Relaxed structures from a DFT study of Ni on Al's site in Y3Al5O12 (Ia-3d)

They can include metastable forms and reference structures, such as a clean host or a free molecule. Learned potentials proposed many of the starting structures, and made any amorphous part.

A periodic cell (Al19NiO48Y12, charge -3), relaxed in r2SCAN:
80
Lattice="6.0052 6.0052 -6.0052 6.0052 6.0052 6.0052 6.0052 -6.0052 -6.0052" pbc="T T T"
O 11.65 0.596 -10.227
Al 9.002 -2.996 -9.002
Al 10.509 -0.001 -9.009
O 13.214 2.422 -8.633
O 9.372 1.22 -8.413
Al 12.001 2.986 -7.517
O 8.418 3.373 -7.215
O 7.804 -0.375 -6.585
O 12.672 4.204 -6.469
O 6.598 -4.213 -6.378
O 11.395 1.799 -6.368
Al 9.017 -1.491 -6.022
Al 6.026 0.021 -5.975
Y 8.986 1.497 -6.037
Al 9.027 4.503 -5.988
Y 14.995 4.51 -5.974
Al 6.013 5.998 -6.001
O 6.665 1.799 -5.542
O 10.23 -0.36 -5.415
O 7.787 5.617 -5.437
O 13.808 6.382 -5.425
O 8.348 -2.538 -4.802
O 14.422 2.632 -4.797
O 9.592 3.339 -4.787
Y 6.027 -3.036 -4.505
Al 5.996 3.019 -4.495
Y 11.984 3.079 -4.499
O 11.753 5.243 -4.389
O 6.364 -0.6 -4.198
O 12.378 0.577 -4.221
O 9.259 7.394 -3.763
O 8.651 1.197 -3.604
O 15.375 4.786 -3.601
O 4.784 2.412 -3.364
O 7.211 3.582 -3.38
O 13.233 8.44 -3.39
Al 8.986 -2.971 -3.025
Y 4.489 0.003 -3.002
Al 7.507 0.002 -3.004
Y 10.523 0 -3.002
Al 8.99 2.976 -2.981
Y 7.716 6 -3.001
Ni 10.515 6.025 -3.013
Y 13.301 6.006 -3.002
O 4.786 -2.412 -2.645
O 10.79 2.36 -2.615
O 13.232 3.573 -2.615
O 8.649 -1.195 -2.402
O 2.636 1.218 -2.427
O 9.269 4.623 -2.245
O 6.365 0.599 -1.806
O 5.643 5.408 -1.784
O 11.752 6.762 -1.614
Y 6.026 3.033 -1.51
Al 11.993 3.019 -1.501
Y 11.982 8.926 -1.506
O 8.35 2.539 -1.205
O 3.619 3.366 -1.203
O 9.589 8.67 -1.22
O 4.226 -0.391 -0.645
O 10.23 0.36 -0.591
O 7.786 6.392 -0.568
O 11.428 4.222 -0.338
Y 9.039 4.508 -0.084
Al 6.025 -0.024 -0.029
Al 9.018 1.491 0.015
Al 6.012 6.009 -0.006
Al 9.027 7.505 -0.018
Y 3.033 1.496 0.076
O 5.422 1.783 0.335
O 6.597 4.209 0.37
O 11.394 10.21 0.36
O 10.23 6.392 0.644
O 9.623 2.64 1.201
Al 5.986 2.982 1.502
O 8.642 4.787 2.422
O 4.782 3.646 2.613
Al 9.002 2.997 2.996
Al 7.507 6.004 3.002
O 6.373 5.427 4.218

A periodic cell (Al19NiO48Y12, charge -2, atomic moments summing to 1 μB), relaxed in r2SCAN:
80
Lattice="6.0052 6.0052 -6.0052 6.0052 6.0052 6.0052 6.0052 -6.0052 -6.0052" pbc="T T T"
O 11.644 0.59 -10.226
Al 10.51 -0.001 -9.005
O 13.191 2.433 -8.638
O 9.379 1.224 -8.414
Al 11.988 2.998 -7.514
O 8.422 3.375 -7.208
O 7.822 -0.374 -6.59
O 6.605 -4.215 -6.363
O 11.398 1.798 -6.367
O 12.67 4.2 -6.449
Al 9.03 -1.493 -6.01
Al 6.027 0.032 -6.014
Y 8.999 1.501 -6.016
Al 9.034 4.504 -5.973
Y 15.012 4.513 -5.981
Al 6.014 5.996 -6.006
Al 12.051 5.976 -6.029
O 6.655 1.802 -5.558
O 10.24 -0.36 -5.399
O 7.78 5.615 -5.434
O 13.828 6.382 -5.427
O 8.364 -2.556 -4.796
O 14.422 2.636 -4.784
O 9.608 3.338 -4.777
Y 6.018 -3.006 -4.508
Al 5.994 3.014 -4.49
Y 12.022 3.034 -4.497
O 11.843 5.243 -4.337
O 6.365 -0.594 -4.21
O 12.387 0.59 -4.216
O 9.2 7.362 -3.696
O 8.652 1.209 -3.598
O 15.383 4.78 -3.587
O 4.785 2.401 -3.357
O 7.201 3.588 -3.365
O 13.24 8.436 -3.389
Ni 10.397 5.92 -3.284
Al 8.975 -2.969 -3.006
Y 4.495 0 -3.004
Al 7.508 0.006 -3.01
Y 10.521 0.001 -3
Al 3.002 3.001 -2.981
Al 8.995 2.996 -2.98
Y 7.605 6.005 -3.005
Y 13.409 6.009 -2.98
O 4.778 -2.396 -2.644
O 10.8 2.386 -2.619
O 13.244 3.575 -2.6
O 8.648 -1.193 -2.399
O 2.641 1.211 -2.402
O 9.248 4.691 -2.275
O 6.372 0.606 -1.8
O 5.64 5.409 -1.78
O 11.792 6.74 -1.697
Y 6.018 3.006 -1.491
Al 12.008 3.009 -1.491
Y 11.991 8.934 -1.502
O 8.372 2.576 -1.202
O 3.633 3.355 -1.188
O 9.588 8.666 -1.217
O 4.243 -0.391 -0.623
O 10.239 0.365 -0.6
O 7.788 6.399 -0.582
O 11.426 4.234 -0.362
Y 9.037 4.516 -0.062
Al 9.031 1.499 0.008
Al 6.014 6.012 -0.002
Al 9.019 7.516 -0.009
Y 3.024 1.489 0.084
O 5.422 1.765 0.384
O 6.606 4.216 0.365
O 11.393 10.209 0.365
O 10.233 6.395 0.611
O 9.631 2.648 1.202
Al 6.003 3.003 1.504
O 8.645 4.795 2.408
O 4.784 3.621 2.623
Al 9.003 3.009 2.999
Al 7.512 6.005 3.009
O 6.372 5.418 4.214

A periodic cell (Al19NiO48Y12, atomic moments summing to 2.8 μB), relaxed in r2SCAN:
80
Lattice="6.0052 6.0052 -6.0052 6.0052 6.0052 6.0052 6.0052 -6.0052 -6.0052" pbc="T T T"
O 11.643 0.604 -10.223
Al 10.51 0 -9.009
O 13.223 2.406 -8.637
O 9.377 1.214 -8.406
Al 12.006 3.003 -7.506
O 8.406 3.374 -7.22
O 7.796 -0.371 -6.603
O 6.607 -4.216 -6.377
O 11.404 1.787 -6.377
O 12.619 4.22 -6.384
Al 9.014 -1.501 -6.006
Al 6.011 -0.007 -5.983
Y 9.01 1.503 -6.011
Al 9.012 4.503 -6.001
Y 15.014 4.503 -6
O 6.615 1.785 -5.628
O 10.227 -0.369 -5.404
O 7.791 5.632 -5.405
O 13.801 6.377 -5.41
O 8.399 -2.623 -4.79
O 14.411 2.631 -4.793
O 9.613 3.369 -4.787
Y 6.005 -3.008 -4.502
Al 6.001 3.002 -4.506
Y 12.014 2.995 -4.506
O 11.695 5.364 -4.252
O 6.375 -0.608 -4.213
O 12.38 0.603 -4.218
O 8.64 1.208 -3.613
O 15.383 4.791 -3.607
O 9.325 7.255 -3.644
O 4.787 2.399 -3.373
O 7.218 3.599 -3.375
O 13.228 8.406 -3.377
Al 9.002 -2.979 -2.997
Y 4.5 -0.001 -3.003
Al 7.507 0 -3.004
Y 10.514 0 -3.004
Al 9.002 2.98 -3.01
Al 15.011 3.003 -3.004
Y 7.515 6.006 -3.003
Ni 10.511 6.005 -3.004
Y 13.507 6.005 -3.004
O 4.787 -2.399 -2.633
O 10.794 2.396 -2.634
O 13.228 3.604 -2.631
O 8.64 -1.208 -2.394
O 2.632 1.215 -2.401
O 9.325 4.756 -2.363
O 6.375 0.609 -1.795
O 5.638 5.401 -1.789
O 11.694 6.646 -1.755
Y 6.005 3.008 -1.503
Al 12.007 3.007 -1.502
Y 12.014 9.015 -1.502
O 8.399 2.623 -1.218
O 3.609 3.373 -1.216
O 9.613 8.641 -1.22
O 4.22 -0.37 -0.607
O 10.227 0.369 -0.603
O 7.791 6.378 -0.602
O 11.406 4.221 -0.367
Al 0.003 0 0.001
Al 6.012 0.008 -0.024
Y 3 1.501 -0.007
Al 9.013 1.502 -0.001
Y 9.004 4.504 0.005
Al 6.007 6.005 -0.002
Al 9.012 7.507 -0.006
O 5.401 1.785 0.365
O 6.608 4.216 0.37
O 11.405 10.223 0.369
O 10.225 6.375 0.605
O 9.614 2.633 1.214
Al 6.002 2.998 1.5
O 8.637 4.789 2.4
O 4.789 3.609 2.632
Al 9.006 3.002 3.002
Al 7.506 6.005 3.002
O 6.375 5.402 4.217

A periodic cell (Al19NiO48Y12, charge +2, atomic moments summing to 1 μB), relaxed in r2SCAN:
80
Lattice="6.0052 6.0052 -6.0052 6.0052 6.0052 6.0052 6.0052 -6.0052 -6.0052" pbc="T T T"
O 11.638 0.623 -10.216
Al 10.51 0 -9.009
Al 9.01 2.997 -8.991
O 13.245 2.417 -8.621
O 9.381 1.208 -8.387
Al 12.006 3.015 -7.491
O 8.405 3.383 -7.211
O 7.771 -0.389 -6.594
O 6.609 -4.207 -6.386
O 11.418 1.768 -6.389
O 12.575 4.247 -6.325
Al 6.004 -5.988 -5.999
Al 9.014 -1.518 -5.995
Y 9.019 1.495 -6.026
Al 9.016 4.509 -5.992
Y 15.023 4.51 -5.986
Al 6.008 -0.052 -5.934
O 6.57 1.758 -5.688
O 10.222 -0.378 -5.405
O 7.801 5.652 -5.386
O 13.777 6.394 -5.419
O 8.445 -2.684 -4.763
O 14.41 2.622 -4.801
O 9.638 3.37 -4.791
Y 5.996 -3.022 -4.496
Y 12.04 2.907 -4.505
Al 6.001 2.991 -4.522
O 6.383 -0.638 -4.199
O 12.381 0.595 -4.223
O 11.661 5.44 -4.176
O 8.631 1.195 -3.642
O 15.387 4.797 -3.625
O 9.359 7.184 -3.56
O 4.792 2.4 -3.381
O 7.24 3.588 -3.391
O 13.22 8.39 -3.357
Al 9.005 2.929 -3.056
Al 9.005 -2.93 -2.95
Y 4.504 0 -3.003
Al 7.507 0 -3.004
Y 10.509 0 -3.004
Al 15.016 3.009 -3.022
Y 7.45 6.006 -3.003
Ni 10.509 6.004 -3.004
Y 13.571 6.006 -3.004
O 13.219 3.621 -2.651
O 4.792 -2.4 -2.625
O 10.794 2.398 -2.646
O 8.632 -1.195 -2.365
O 2.632 1.219 -2.409
O 9.357 4.827 -2.443
O 6.383 0.638 -1.809
O 5.633 5.382 -1.797
O 11.66 6.57 -1.832
Y 5.996 3.021 -1.509
Al 12.004 3.016 -1.509
Y 12.04 9.103 -1.503
O 8.445 2.683 -1.244
O 3.596 3.383 -1.236
O 9.638 8.641 -1.215
O 4.221 -0.358 -0.603
O 10.222 0.378 -0.603
O 7.8 6.359 -0.621
O 11.382 4.218 -0.37
Al 6.008 0.051 -0.073
Y 2.974 1.499 -0.093
Al 9.013 1.518 -0.012
Al 6.003 5.988 -0.008
Al 9.016 7.501 -0.015
Y 8.978 4.505 0.091
O 5.377 1.787 0.369
O 6.608 4.207 0.379
O 11.418 10.242 0.381
O 10.226 6.363 0.601
O 9.602 2.622 1.233
Al 5.999 2.989 1.506
O 8.637 4.786 2.407
O 4.789 3.608 2.644
Al 7.506 6.005 3.002
O 6.376 5.41 4.221

A periodic cell (Al19NiO48Y12, charge +2, atomic moments summing to 2.8 μB), relaxed in r2SCAN:
80
Lattice="6.0052 6.0052 -6.0052 6.0052 6.0052 6.0052 6.0052 -6.0052 -6.0052" pbc="T T T"
O 11.644 0.626 -10.214
Al 10.513 0 -9.008
Al 9.014 2.999 -8.994
O 13.238 2.416 -8.633
O 9.383 1.21 -8.389
Al 12.008 3.01 -7.497
O 8.405 3.386 -7.216
O 7.769 -0.385 -6.606
O 6.6 -4.2 -6.383
O 11.42 1.77 -6.39
O 12.595 4.235 -6.343
Al 5.999 -5.989 -5.996
Al 9.011 -1.512 -6.004
Y 9.018 1.494 -6.025
Al 9.012 4.511 -5.993
Y 15.025 4.51 -5.988
Al 6.02 -0.028 -5.935
O 6.589 1.77 -5.669
O 10.219 -0.374 -5.411
O 7.806 5.66 -5.379
O 13.776 6.39 -5.406
O 8.433 -2.67 -4.777
O 14.41 2.619 -4.796
O 9.62 3.357 -4.798
Y 5.998 -3.012 -4.503
Y 12.033 2.917 -4.509
Al 6.003 2.995 -4.515
O 6.378 -0.634 -4.202
O 12.383 0.585 -4.229
O 11.653 5.34 -4.173
O 8.631 1.194 -3.637
O 15.388 4.795 -3.624
O 9.365 7.246 -3.509
O 4.793 2.396 -3.379
O 7.234 3.589 -3.381
O 13.223 8.393 -3.36
Al 9.004 -2.924 -2.962
Y 4.505 0 -3.004
Al 7.506 0 -3.004
Y 10.507 0 -3.003
Al 9.004 2.924 -3.045
Y 7.458 6.003 -3.003
Ni 10.514 6.005 -3.003
Y 13.572 6.006 -3.003
O 10.795 2.379 -2.652
O 4.793 -2.396 -2.628
O 13.223 3.618 -2.648
O 9.365 4.763 -2.495
O 8.631 -1.195 -2.371
O 2.635 1.215 -2.402
O 6.378 0.634 -1.805
O 5.638 5.379 -1.797
O 11.655 6.671 -1.835
Y 6.001 3.013 -1.507
Al 11.999 3.011 -1.52
Y 12.033 9.094 -1.496
O 8.433 2.669 -1.229
O 3.601 3.376 -1.23
O 9.619 8.653 -1.209
O 4.228 -0.359 -0.59
O 10.219 0.374 -0.596
O 7.806 6.351 -0.628
O 11.38 4.242 -0.404
Al 6.02 0.028 -0.071
Y 2.967 1.5 -0.087
Al 9.011 1.511 -0.003
Al 5.999 5.989 -0.011
Al 9.012 7.5 -0.014
Y 8.972 4.504 0.084
O 5.375 1.764 0.401
O 6.6 4.201 0.375
O 11.421 10.241 0.384
O 10.233 6.364 0.589
O 9.607 2.63 1.229
Al 5.994 2.995 1.518
O 8.64 4.79 2.4
O 4.79 3.626 2.65
Al 7.506 6.005 3.002
Al 9.015 9.012 2.986
O 6.378 5.42 4.227

A periodic cell (Al19NiO48Y12, charge +2, atomic moments summing to 4.6 μB), relaxed in r2SCAN:
80
Lattice="6.0052 6.0052 -6.0052 6.0052 6.0052 6.0052 6.0052 -6.0052 -6.0052" pbc="T T T"
O 11.652 0.619 -10.21
Al 10.51 0 -9.009
Al 9.011 2.992 -8.991
O 13.248 2.398 -8.636
O 9.368 1.201 -8.391
Al 12.014 3.002 -7.505
O 8.407 3.383 -7.21
O 7.769 -0.375 -6.609
O 6.604 -4.205 -6.388
O 11.419 1.766 -6.394
O 12.598 4.225 -6.358
Al 6.001 -5.988 -5.995
Al 9.007 -1.504 -6.008
Y 9.008 1.5 -6.018
Al 9.017 4.512 -5.994
Y 15.012 4.505 -5.994
Al 6.014 -0.023 -5.929
O 6.593 1.78 -5.654
O 10.221 -0.372 -5.411
O 7.81 5.659 -5.378
O 13.774 6.38 -5.403
O 8.424 -2.652 -4.784
O 14.412 2.622 -4.802
O 9.631 3.376 -4.783
Y 6.005 -3.014 -4.498
Y 12.039 2.919 -4.52
Al 6.008 3.004 -4.507
O 6.379 -0.63 -4.2
O 12.384 0.592 -4.229
O 11.621 5.407 -4.247
O 8.636 1.197 -3.633
O 15.374 4.804 -3.621
O 9.395 7.251 -3.597
O 4.792 2.407 -3.377
O 7.243 3.607 -3.377
O 13.211 8.378 -3.351
Al 9.003 -2.929 -2.978
Y 4.499 0 -3.003
Al 7.508 0 -3.004
Y 10.513 0 -3.004
Al 9.003 2.929 -3.028
Al 15.016 3.013 -3.022
Y 7.482 6.005 -3.004
Ni 10.51 6.005 -3.003
Y 13.537 6.006 -3.004
O 13.21 3.633 -2.657
O 4.792 -2.407 -2.63
O 10.796 2.392 -2.647
O 8.637 -1.197 -2.375
O 2.628 1.224 -2.408
O 9.396 4.76 -2.409
O 6.379 0.63 -1.808
O 5.647 5.386 -1.803
O 11.622 6.603 -1.759
Y 6.006 3.014 -1.508
Al 12.002 3.017 -1.514
Y 12.039 9.091 -1.488
O 8.424 2.652 -1.223
O 3.598 3.389 -1.238
O 9.631 8.634 -1.223
O 4.219 -0.359 -0.612
O 10.221 0.372 -0.596
O 7.81 6.351 -0.63
O 11.387 4.229 -0.378
Al 6.015 0.023 -0.078
Y 2.976 1.514 -0.085
Al 9.007 1.504 0.001
Al 6 5.988 -0.013
Al 9.016 7.498 -0.013
Y 8.98 4.491 0.084
O 5.381 1.776 0.377
O 6.604 4.205 0.381
O 11.419 10.245 0.386
O 10.225 6.364 0.61
O 9.604 2.616 1.236
Al 5.996 2.988 1.512
O 8.633 4.781 2.407
O 4.791 3.613 2.645
Al 7.506 6.005 3.002
O 6.379 5.413 4.228

A periodic cell (Al39NiO96Y24, charge -1, atomic moments summing to 1.9 μB), relaxed in r2SCAN:
160
Lattice="0 0 -12.0104 0 12.0104 0 12.0104 0 0" pbc="T T T"
Y 2.973 1.49 -12.003
Y 9.015 4.51 -12.008
Al 9.004 7.515 -12.007
Al 3.041 10.502 -11.999
O 5.399 1.789 -11.641
O 6.602 4.221 -11.637
O 0.63 7.773 -11.639
O 11.307 10.106 -11.631
O 7.772 0.371 -11.38
O 4.218 5.637 -11.412
O 10.223 6.391 -11.399
O 1.903 11.631 -11.308
O 9.588 2.633 -10.802
O 2.427 3.383 -10.777
O 8.402 8.64 -10.786
O 3.632 9.348 -10.794
Y 0.007 2.974 -10.521
Al 5.997 3.005 -10.508
Y 6.009 9.007 -10.51
Al 11.999 8.969 -10.502
O 0.369 5.4 -10.221
O 6.373 6.611 -10.222
O 5.62 11.399 -10.224
O 11.631 0.703 -10.106
O 3.383 1.233 -9.584
O 8.635 4.792 -9.612
O 2.635 7.213 -9.608
O 9.377 10.802 -9.589
O 7.213 2.402 -9.376
O 4.797 3.621 -9.368
O 1.209 9.588 -9.378
O 10.794 8.378 -9.348
Y 1.489 0.007 -9.037
Al 10.501 0.011 -8.97
Al 3.009 3.009 -9.002
Al 9.004 3 -9.008
Al 1.502 5.998 -9.006
Y 4.503 6.007 -9.01
Al 7.504 6.006 -9.006
Y 10.509 6.002 -9.007
Al 3.002 9.004 -9.01
Al 9.009 9.008 -9.004
Al 4.494 12.007 -9.004
Y 7.5 12.008 -9.016
O 1.233 2.427 -8.628
O 10.786 3.608 -8.64
O 4.791 8.396 -8.632
O 7.218 9.612 -8.635
O 9.347 1.216 -8.378
O 2.642 4.797 -8.389
O 8.632 7.219 -8.396
O 3.369 10.786 -8.402
O 5.637 0.598 -7.793
O 6.372 5.402 -7.792
O 0.372 6.602 -7.79
O 11.639 11.38 -7.773
Y 6.007 3 -7.507
Al 12.007 3.006 -7.516
Y 0.002 9.016 -7.501
Al 6.003 9.006 -7.504
O 3.621 2.642 -7.213
O 8.395 3.378 -7.219
O 2.397 8.634 -7.218
O 9.607 9.376 -7.213
O 1.789 0.37 -6.611
O 10.222 5.637 -6.61
O 4.218 6.373 -6.608
O 7.789 11.637 -6.602
O 11.399 1.786 -6.39
O 0.598 4.218 -6.374
O 6.608 7.792 -6.373
O 5.399 10.222 -6.374
Al 0 0 -6.005
Al 6.005 0 -6.005
Al 3.004 1.502 -6.013
Y 9.007 1.501 -6.001
Y 2.999 4.503 -6.004
Al 9.005 4.506 -6.006
Al -0.001 6.005 -6.005
Al 6.005 6.005 -6.005
Al 3.004 7.504 -6.004
Y 9.01 7.507 -6.007
Y 3.003 10.51 -6.009
Al 9.005 10.508 -5.998
O 6.61 1.789 -5.637
O 5.401 4.219 -5.638
O 11.412 7.793 -5.637
O 0.611 10.224 -5.62
O 4.22 0.373 -5.408
O 7.791 5.638 -5.402
O 1.788 6.373 -5.4
O 10.221 11.64 -5.4
O 2.402 2.635 -4.797
O 9.612 3.376 -4.792
O 3.614 8.632 -4.792
O 8.389 9.369 -4.797
Al 6.006 3.005 -4.506
Y 12.008 2.995 -4.51
Al 0.002 9.004 -4.495
Y 6.003 9.011 -4.504
O 0.371 0.63 -4.237
O 11.637 5.408 -4.221
O 5.638 6.608 -4.219
O 6.373 11.412 -4.218
O 8.641 1.224 -3.608
O 3.378 4.792 -3.615
O 9.368 7.213 -3.621
O 2.662 10.794 -3.632
O 4.792 2.398 -3.376
O 7.219 3.614 -3.379
O 1.224 8.402 -3.37
O 10.777 9.583 -3.383
Y 4.51 0.002 -2.995
Al 7.515 0.003 -3.007
Al 3 3.002 -3.006
Al 9.008 3.006 -3
Y 1.5 6.009 -3.003
Al 4.506 6.004 -3.005
Y 7.506 6.003 -3
Al 10.508 6.012 -3.005
Al 3.006 9.01 -3.002
Al 9.001 9.002 -3.009
Al 1.509 11.999 -3.041
Y 10.52 12.003 -2.973
O 1.216 3.632 -2.662
O 10.801 2.422 -2.633
O 7.213 8.389 -2.642
O 4.797 9.608 -2.635
O 2.633 1.209 -2.421
O 9.375 4.797 -2.403
O 3.375 7.218 -2.398
O 8.627 10.777 -2.427
O 0.379 11.307 -1.904
O 6.39 0.612 -1.787
O 5.637 5.399 -1.789
O 11.64 6.611 -1.79
Al 0.011 3.041 -1.509
Y 6.001 3.003 -1.501
Al 6.012 9.005 -1.502
Y 12.003 9.037 -1.49
O 8.377 2.662 -1.216
O 3.608 3.37 -1.225
O 9.583 8.627 -1.233
O 2.422 9.377 -1.209
O 10.106 0.379 -0.703
O 1.786 5.62 -0.611
O 7.792 6.373 -0.599
O 4.237 11.639 -0.63
O 0.702 1.903 -0.379
O 11.379 4.237 -0.371
O 5.408 7.789 -0.373
O 6.61 10.221 -0.37
Ni -0.001 0 0.001
Al 6.005 0 0
Al 8.969 1.509 -0.011
Al 3.006 4.495 -0.003
Al 0 6.005 0
Al 6.005 6.005 0
Y 2.995 7.501 -0.002
Y 9.037 10.52 -0.008

A periodic cell (Al39NiO96Y24, charge +1), relaxed in r2SCAN:
160
Lattice="0 0 -12.0104 0 12.0104 0 12.0104 0 0" pbc="T T T"
Al 9.016 1.514 -11.985
Al 3 4.511 -12.009
O 11.418 10.246 -11.652
O 5.404 1.786 -11.641
O 6.616 4.216 -11.642
O 0.593 7.805 -11.64
O 7.806 0.37 -11.417
O 4.218 5.636 -11.402
O 10.226 6.365 -11.409
O 1.765 11.652 -11.417
O 9.633 2.638 -10.786
O 2.383 3.368 -10.803
O 8.401 8.633 -10.8
O 3.594 9.391 -10.799
Y 0 3.036 -10.493
Al 6.011 3.003 -10.507
Al 0.025 9.015 -10.496
Y 6.005 9.003 -10.508
O 11.653 0.592 -10.245
O 0.37 5.404 -10.224
O 6.375 6.609 -10.223
O 5.647 11.409 -10.225
O 3.368 1.206 -9.627
O 8.643 4.788 -9.612
O 2.632 7.226 -9.616
O 9.373 10.787 -9.632
O 7.227 2.394 -9.379
O 4.787 3.6 -9.381
O 10.8 8.417 -9.391
O 1.224 9.632 -9.372
Y 1.517 -0.001 -8.974
Al 4.511 0.001 -9.011
Y 7.505 -0.001 -8.999
Al 3.003 3.002 -9.008
Al 9.01 3.006 -9.002
Al 1.503 6.011 -9.007
Y 4.506 6.005 -9.004
Al 7.508 6.003 -9.008
Y 10.509 6.006 -9.003
Al 3.008 9.009 -9.004
Al 9.005 9.003 -9.009
Al 10.497 11.986 -9.015
O 1.207 2.383 -8.642
O 10.801 3.61 -8.632
O 4.791 8.408 -8.643
O 7.223 9.612 -8.641
O 9.392 1.21 -8.417
O 2.63 4.787 -8.41
O 8.644 7.22 -8.407
O 3.378 10.801 -8.4
O 5.637 0.608 -7.793
O 6.376 5.398 -7.793
O 0.368 6.616 -7.795
O 11.641 11.417 -7.805
Al 0.002 2.999 -7.499
Y 6.005 3.005 -7.505
Y 0.001 8.999 -7.504
Al 6.008 9.008 -7.507
O 3.601 2.629 -7.223
O 8.408 3.367 -7.22
O 2.399 8.641 -7.221
O 9.617 9.379 -7.226
O 1.787 0.369 -6.607
O 10.225 5.636 -6.608
O 4.218 6.376 -6.611
O 7.795 11.642 -6.615
O 11.41 1.785 -6.365
O 0.609 4.217 -6.375
O 6.613 7.793 -6.375
O 5.402 10.223 -6.374
Al 0.001 0 -6.005
Al 6.006 0 -6.005
Al 3.004 1.502 -6
Y 9.004 1.502 -6.006
Y 3.006 4.505 -6.006
Al 9.01 4.503 -6.003
Al 0 6.005 -6.005
Al 6.006 6.005 -6.005
Al 3.003 7.507 -6.006
Y 9.005 7.505 -6.004
Y 3.007 10.508 -6.004
Al 9.008 10.508 -6.01
O 6.609 1.786 -5.636
O 5.399 4.217 -5.635
O 11.402 7.793 -5.635
O 0.601 10.225 -5.645
O 4.216 0.368 -5.395
O 7.794 5.634 -5.398
O 1.787 6.374 -5.402
O 10.225 11.641 -5.403
O 2.394 2.631 -4.784
O 9.613 3.368 -4.788
O 3.603 8.643 -4.789
O 8.411 9.381 -4.787
Y 0 3.011 -4.506
Al 6.005 3.002 -4.503
Al -0.001 9.011 -4.511
Y 6.006 9.005 -4.505
O 0.37 0.593 -4.205
O 11.643 5.395 -4.215
O 5.636 6.612 -4.216
O 6.375 11.402 -4.217
O 8.634 1.209 -3.61
O 3.367 4.79 -3.603
O 9.381 7.223 -3.6
O 2.619 10.8 -3.593
O 4.789 2.398 -3.369
O 7.221 3.602 -3.367
O 1.21 8.4 -3.377
O 10.804 9.627 -3.368
Al 1.514 0.025 -2.995
Y 4.507 0.001 -3.011
Y 10.494 0.001 -3.036
Al 3.007 3.008 -3.001
Al 9.004 3.001 -3.005
Y 1.503 6.004 -3.007
Al 4.504 6.007 -3.001
Y 7.506 6.005 -3.006
Al 10.508 6 -3.003
Al 3.001 9.005 -3.007
Al 9.009 9.008 -3.002
Al 7.5 12.009 -2.999
O 10.787 2.378 -2.638
O 1.211 3.593 -2.619
O 7.224 8.41 -2.629
O 4.784 9.617 -2.631
O 2.639 1.223 -2.377
O 9.379 4.784 -2.394
O 3.369 7.222 -2.398
O 8.643 10.804 -2.383
O 6.365 0.601 -1.785
O 5.637 5.401 -1.786
O 11.642 6.607 -1.786
O 0.358 11.418 -1.764
Y 6.006 3.007 -1.502
Al 11.987 2.995 -1.514
Y 0.001 8.974 -1.517
Al 6 9.007 -1.502
O 8.418 2.619 -1.21
O 3.611 3.378 -1.21
O 9.628 8.642 -1.207
O 2.378 9.372 -1.223
O 10.247 0.358 -0.592
O 1.786 5.646 -0.601
O 7.794 6.375 -0.608
O 4.205 11.64 -0.592
O 0.593 1.764 -0.358
O 11.418 4.205 -0.37
O 5.395 7.794 -0.367
O 6.608 10.224 -0.369
Ni 0.001 0 0.001
Al 6.006 0 0
Y 3.036 1.517 0
Y 9 4.506 0.001
Al 0 6.005 0
Al 6.006 6.005 0
Y 3.012 7.504 0
Al 9.012 7.499 -0.001
Al 2.996 10.496 -0.024
Y 8.975 10.493 0.001
